Ba3Zn2Sn3Pb (Cm)

This crystal was modelled from Ba3Zn2Sn4 (C2/m) by replacing 25% of the Sn by Pb in an ordered pattern.

PBEsol: plane-wave DFT, gave the structure
HSE06: hybrid DFT, relaxed for itself
PET-OMAD-S: machine-learned potential, relaxed for itself
r2SCAN: meta-GGA DFT, relaxed for itself

Computing times, on virtual CPUs of a shared AMD EPYC server
Method | k-points | One run
PBEsol | 8×8×4 | 2.4 min on 1 CPU
r2SCAN | 8×8×4 | 2.4 min on 1 CPU
HSE06 | 8×8×4 | 3.9 min on 12 CPUs
PET-OMAD-S | n/a | under 1 s on 1 CPU
One run is the wall time to compute the 9-atom cell from scratch, at fixed geometry with those k-points, plus any analysis of its bands, orbitals and charges, which differs between methods.

HSE06 tends to make a metal's bands too wide and its moments too large, so a GGA is often nearer to measurement. The density of states is a broadened average over interpolated bands, and can be 20% or more from the value at the Fermi level itself.

Property | PBEsol | HSE06 | PET-OMAD-S | r2SCAN
Formation energy (eV/atom) | −0.546 | −0.591 | −0.518 | −0.636
Volume per atom (Å³) | 31.94 | 33.43 | 32.05 | 33.33
Bulk modulus (GPa) | n/a | n/a | 34 | n/a
Density of states within 0.4 eV of E_F (states/eV per atom) | 0.36 | 0.22 | n/a | 0.29

It has no band gap in PBEsol. It has none in HSE06 either.

At 0 K, PET-OMAD-S finds a vibration that is very soft or unstable. Its PBEsol energy of mixing from Ba3Zn2Sn4 and Ba3Zn2Pb4 in the C2/m structure is +6 meV/atom.

data_Ba3Zn2Sn3Pb
_symmetry_space_group_name_H-M 'Cm'
_symmetry_Int_Tables_number 8
_cell_length_a 12.878
_cell_length_b 4.72
_cell_length_c 9.536
_cell_angle_alpha 90
_cell_angle_beta 97.36
_cell_angle_gamma 90
loop_
_atom_site_label
_atom_site_fract_x
_atom_site_fract_y
_atom_site_fract_z
Zn1 0.6191 0 0.2911
Zn2 0.3672 0 0.698
Pb1 0.9418 0 0.6237
Sn1 0.067 0 0.3831
Sn2 0.7065 0 0.0556
Sn3 0.2962 0 0.9458
Ba1 0.001 0 0.0034
Ba2 0.6588 0 0.6706
Ba3 0.3424 0 0.3287